Relaxed structures: Au

Biaxial strain was applied to pure Au in the (001) plane. Positive strain is tensile. The atoms and the rest of the lattice relaxed, so that the only stress is the imposed one.

Au (Fm-3m), +1.5% biaxial strain in the (001) plane, relaxed in PBE (VASP):
{"group": "I4/mmm", "cell": {"a": 2.983, "c": 4.042}, "sites": [["Au", "2a", 0, 0, 0]]}

Au (Fm-3m), +3% biaxial strain in the (001) plane, relaxed in PBE (VASP):
{"group": "I4/mmm", "cell": {"a": 3.027, "c": 3.942}, "sites": [["Au", "2a", 0, 0, 0]]}

Au (Fm-3m), +4.5% biaxial strain in the (001) plane, relaxed in PBE (VASP):
{"group": "I4/mmm", "cell": {"a": 3.071, "c": 3.833}, "sites": [["Au", "2a", 0, 0, 0]]}

Au (Fm-3m), +4.5% biaxial strain in the (001) plane, other dimensions held, relaxed in PBE (VASP):
{"group": "I4/mmm", "cell": {"a": 3.071, "c": 4.156}, "sites": [["Au", "2a", 0, 0, 0]]}
